Relaxed structures: BiF5

In BiF5, a fraction x of the Bi atoms was replaced by As. Every composition used one cell of 12 atoms with 2 of these sites, and the atoms and the lattice relaxed.

BiF5 (I4/m), relaxed in PBE+D3(BJ) (VASP):
{"group": "I4/m", "cell": {"a": 6.573, "c": 4.338}, "sites": [["Bi", "2a", 0, 0, 0], ["F", "2b", 0, 0, 0.5], ["F", "8h", 0.0944, 0.711, 0]]}

BiAsF10 (P4/m), unstable to distortion according to a learned potential, relaxed in PBE+D3(BJ) (VASP):
{"group": "P4/m", "cell": {"a": 6.58, "c": 4.156}, "sites": [["As", "1a", 0, 0, 0], ["Bi", "1d", 0.5, 0.5, 0.5], ["F", "1b", 0, 0, 0.5], ["F", "1c", 0.5, 0.5, 0], ["F", "4j", 0.0833, 0.2487, 0], ["F", "4k", 0.2051, 0.5705, 0.5]]}

AsF5 (I4/m), relaxed in PBE+D3(BJ) (VASP):
{"group": "I4/m", "cell": {"a": 6.534, "c": 3.856}, "sites": [["As", "2a", 0, 0, 0], ["F", "2b", 0, 0, 0.5], ["F", "8h", 0.0628, 0.743, 0]]}
